Relaxed structures: CaHfV2O8

Films of CaHfV2O8 with (100) faces were cut to different thicknesses. Each has the bulk's composition, and bare surfaces. The in-plane lattice was held at the bulk's, and all atoms relaxed.

CaHfV2O8 (I-4m2), relaxed in HSE06 (VASP):
{"group": "I-4m2", "cell": {"a": 6.98, "c": 6.105}, "sites": [["Ca", "2a", 0, 0, 0], ["Hf", "2d", 0, 0.5, 0.75], ["O", "8i", 0, 0.1976, 0.6635], ["O", "8i", 0, 0.3233, 0.0594], ["V", "2b", 0, 0, 0.5], ["V", "2c", 0, 0.5, 0.25]]}

The (100) surface of CaHfV2O8 (I-4m2), 3.5 Å film, relaxed in HSE06 (VASP):
12
Lattice="6.9801 0 0 0 6.1046 0 0 0 15.7772" pbc="T T F"
O 3.49 1.052 6.609
O 0 0.283 6.661
V 3.49 0.028 7.889
V 0 1.519 7.889
O 1.212 2.692 7.889
O 5.768 2.692 7.889
Ca 3.49 2.997 7.889
Hf 0 4.801 7.889
O 2.074 5.036 7.889
O 4.906 5.036 7.889
O 0 0.283 9.116
O 3.49 1.052 9.169

The (100) surface of CaHfV2O8 (I-4m2), 3.5 Å film, relaxed in PBEsol (VASP):
12
Lattice="6.9694 0 0 0 6.0944 0 0 0 15.7772" pbc="T T F"
O 3.485 1.082 6.601
O 0 0.255 6.654
V 3.485 0.04 7.889
V 0 1.495 7.889
O 1.213 2.702 7.889
O 5.756 2.702 7.889
Ca 3.485 3 7.889
Hf 0 4.749 7.889
O 2.068 5.03 7.889
O 4.902 5.03 7.889
O 0 0.255 9.123
O 3.485 1.082 9.176

The (100) surface of CaHfV2O8 (I-4m2), 3.5 Å film, relaxed in r2SCAN (VASP):
12
Lattice="6.9835 0 0 0 6.1289 0 0 0 15.7772" pbc="T T F"
O 3.492 1.072 6.597
O 0 0.267 6.654
V 3.492 0.036 7.889
V 0 1.513 7.889
O 1.216 2.709 7.889
O 5.767 2.709 7.889
Ca 3.492 3.018 7.889
Hf 0 4.804 7.889
O 2.073 5.057 7.889
O 4.91 5.057 7.889
O 0 0.267 9.124
O 3.492 1.072 9.18

The (100) surface of CaHfV2O8 (I-4m2), 7.0 Å film, relaxed in HSE06 (VASP):
24
Lattice="6.9801 0 0 0 6.1046 0 0 0 19.2619" pbc="T T F"
O 0 0.139 6.5
O 3.49 1.002 6.781
V 0 1.499 7.533
O 1.215 2.733 7.486
O 5.765 2.733 7.486
Hf 0 4.586 7.886
Ca 3.49 3.039 8.018
O 2.1 5.065 7.965
O 4.881 5.065 7.965
V 3.49 6.086 8.027
O 0 0.564 8.946
O 3.49 1.063 9.421
O 0 4.115 9.84
O 3.49 3.616 10.316
V 0 3.034 11.235
Ca 0 6.091 11.243
O 1.39 2.013 11.297
O 5.59 2.013 11.297
Hf 3.49 1.534 11.376
V 3.49 4.551 11.729
O 2.275 5.786 11.776
O 4.705 5.786 11.776
O 0 4.054 12.481
O 3.49 3.191 12.762

The (100) surface of CaHfV2O8 (I-4m2), 7.0 Å film, relaxed in PBEsol (VASP):
24
Lattice="6.9694 0 0 0 6.0944 0 0 0 19.2619" pbc="T T F"
O 0 0.123 6.497
O 3.485 1.026 6.77
V 0 1.492 7.541
O 1.223 2.735 7.493
O 5.746 2.735 7.493
Hf 0 4.573 7.881
Ca 3.485 3.035 8.023
O 2.088 5.051 7.964
O 4.882 5.051 7.964
V 3.485 6.082 8.026
O 0 0.545 8.962
O 3.485 1.072 9.42
O 0 4.119 9.842
O 3.485 3.593 10.3
V 0 3.035 11.235
Ca 0 6.082 11.239
O 1.397 2.004 11.298
O 5.572 2.004 11.298
Hf 3.485 1.526 11.381
V 3.485 4.539 11.721
O 2.262 5.782 11.769
O 4.708 5.782 11.769
O 0 4.073 12.492
O 3.485 3.17 12.765

The (100) surface of CaHfV2O8 (I-4m2), 7.0 Å film, relaxed in r2SCAN (VASP):
24
Lattice="6.9835 0 0 0 6.1289 0 0 0 19.2619" pbc="T T F"
O 0 0.126 6.501
O 3.492 1.018 6.765
V 0 1.501 7.54
O 1.222 2.748 7.491
O 5.762 2.748 7.491
Hf 0 4.6 7.884
Ca 3.492 3.053 8.01
O 2.093 5.082 7.967
O 4.89 5.082 7.967
V 3.492 6.114 8.025
O 0 0.563 8.965
O 3.492 1.074 9.42
O 0 4.139 9.841
O 3.492 3.627 10.296
V 0 3.049 11.237
O 1.398 2.018 11.295
O 5.585 2.018 11.295
Ca 0 6.117 11.252
Hf 3.492 1.535 11.378
V 3.492 4.566 11.722
O 2.27 5.812 11.771
O 4.713 5.812 11.771
O 0 4.082 12.497
O 3.492 3.19 12.761

The (100) surface of CaHfV2O8 (I-4m2), 10.5 Å film, relaxed in HSE06 (VASP):
36
Lattice="6.9801 0 0 0 6.1046 0 0 0 22.7465" pbc="T T F"
O 0 0.133 6.573
O 3.49 0.966 6.707
V 0 1.481 7.621
O 1.208 2.708 7.58
O 5.772 2.708 7.58
Ca 3.49 3.003 7.888
O 2.088 5.047 7.947
O 4.892 5.047 7.947
Hf 0 4.61 7.968
V 3.49 6.072 7.98
O 0 0.501 9.019
O 3.49 1.03 9.345
O 0 4.112 9.988
O 3.49 3.454 10.134
Ca 0 0.085 11.373
Hf 3.49 1.558 11.373
O 1.361 2.105 11.373
O 5.619 2.105 11.373
V 0 3.102 11.373
V 3.49 4.613 11.373
O 2.239 5.757 11.373
O 4.741 5.757 11.373
O 3.49 3.454 12.613
O 0 4.112 12.758
O 3.49 1.03 13.401
O 0 0.501 13.728
Hf 0 4.61 14.779
O 2.088 5.047 14.799
O 4.892 5.047 14.799
V 3.49 6.072 14.767
Ca 3.49 3.003 14.859
V 0 1.481 15.126
O 1.208 2.708 15.167
O 5.772 2.708 15.167
O 3.49 0.966 16.039
O 0 0.133 16.173

The (100) surface of CaHfV2O8 (I-4m2), 10.5 Å film, relaxed in PBEsol (VASP):
36
Lattice="6.9694 0 0 0 6.0944 0 0 0 22.7465" pbc="T T F"
O 0 0.111 6.573
O 3.485 0.989 6.698
V 0 1.468 7.63
O 1.214 2.71 7.588
O 5.755 2.71 7.588
Ca 3.485 2.999 7.895
O 2.078 5.032 7.947
O 4.892 5.032 7.947
Hf 0 4.581 7.965
V 3.485 6.065 7.979
O 0 0.489 9.039
O 3.485 1.037 9.351
O 0 4.118 9.983
O 3.485 3.443 10.124
Ca 0 0.089 11.373
Hf 3.485 1.562 11.373
O 1.373 2.096 11.373
O 5.597 2.096 11.373
V 0 3.1 11.373
V 3.485 4.611 11.373
O 2.225 5.763 11.373
O 4.744 5.763 11.373
O 3.485 3.443 12.622
O 0 4.118 12.764
O 3.485 1.037 13.396
O 0 0.489 13.708
Hf 0 4.581 14.782
O 2.078 5.032 14.8
O 4.892 5.032 14.8
V 3.485 6.065 14.768
Ca 3.485 2.999 14.851
V 0 1.468 15.117
O 1.214 2.71 15.159
O 5.755 2.71 15.159
O 3.485 0.989 16.049
O 0 0.111 16.174

The (100) surface of CaHfV2O8 (I-4m2), 10.5 Å film, relaxed in r2SCAN (VASP):
36
Lattice="6.9835 0 0 0 6.1289 0 0 0 22.7465" pbc="T T F"
O 0 0.116 6.572
O 3.492 0.977 6.692
V 0 1.481 7.624
O 1.214 2.724 7.577
O 5.77 2.724 7.577
Ca 3.492 3.017 7.879
Hf 0 4.616 7.965
O 2.083 5.063 7.955
O 4.9 5.063 7.955
V 3.492 6.098 7.98
O 0 0.505 9.037
O 3.492 1.044 9.349
O 0 4.136 9.982
O 3.492 3.465 10.124
Ca 0 0.087 11.373
Hf 3.492 1.569 11.373
O 1.373 2.11 11.373
O 5.611 2.11 11.373
V 0 3.115 11.373
V 3.492 4.633 11.373
O 2.233 5.787 11.373
O 4.75 5.787 11.373
O 3.492 3.465 12.622
O 0 4.136 12.765
O 3.492 1.044 13.398
O 0 0.505 13.71
Hf 0 4.616 14.781
O 2.083 5.063 14.791
O 4.9 5.063 14.791
V 3.492 6.098 14.766
Ca 3.492 3.017 14.867
V 0 1.481 15.122
O 1.214 2.724 15.17
O 5.77 2.724 15.17
O 3.492 0.977 16.055
O 0 0.116 16.174
